Ca2SbPO6 (Cmcm)

This crystal was modelled from Mg2BiPO6 (Cmcm) by replacing Bi by Sb, then replacing Mg by Ca.

VASP relaxed the cell in r2SCAN, with PBE PAW potentials (O, P, Ca_sv, Sb), a 520 eV cutoff, Gaussian smearing of 0.1 eV. That geometry also served for the hybrid HSE06 (VASP). A copy was also relaxed with PBEsol (VASP) and the machine-learned potential PET-OMat-S.

Computing times, on virtual CPUs of a shared Intel Xeon server
Method | k-points | One run
r2SCAN (VASP) | 5×5×6 | 4 min on 16 CPUs
PBEsol (VASP) | 5×5×6 | 2.1 min on 8 CPUs
HSE06 (VASP) | 2×2×3 | 9.2 min on 16 CPUs
PET-OMat-S | n/a | under 1 s on 1 CPU
One run is the wall time to compute the 20-atom cell from scratch, at fixed geometry with those k-points, plus any analysis of its bands, orbitals and charges, which differs between methods. Semilocal runs correct the energies, forces and stresses of HSE06 (VASP) for a coarse k-mesh, and a single run's time leaves them out.

A machine-learned potential finds that this structure, once disturbed, distorts and gains at least 20 meV per atom. Spin-orbit coupling is left out of the properties listed below, though the crystal holds Sb. The formation energy's elemental references include orthorhombic P. The HSE06 k-mesh is coarse, which can put its gap about 0.05 eV off.

Property | r2SCAN | HSE06 | PBEsol | PET-OMat-S
Band gap (eV) | 3.45 | 4.20 | 3.02 | n/a
Formation energy (eV/atom) | −2.751 | n/a | −2.601 | n/a
Volume per atom (Å³) | 15.18 | n/a | 15.08 | 15.73
Harmonic-mean electron mass (m_e) | 0.904 | 0.885 | 0.877 | n/a
Harmonic-mean hole mass (m_e) | 3.19 | 3.37 | 3.19 | n/a

In r2SCAN the gap is direct; the valence edge is mainly O p; the conduction edge is mainly Sb p.

At 0 K, PET-OMat-S finds it unstable, with imaginary vibration at the zone centre (down to 93i cm⁻¹).

Orthorhombic, Cmcm (No. 63), with a = 8.870 Å, b = 12.616 Å, c = 5.426 Å
O 8e (0.143, 0, 0), 8f (0, 0.3859, 0.018), 8g (0.144, 0.2485, 1/4)
Ca 8g (0.300, 0.1123, 1/4)
P 4c (0, 0.3149, 1/4)
Sb 4c (0, 0.0757, 3/4)

Ca has 5 O at 2.20 to 2.40 Å; Sb has 4 O at 2.09 Å; P has 4 O at 1.53 to 1.54 Å.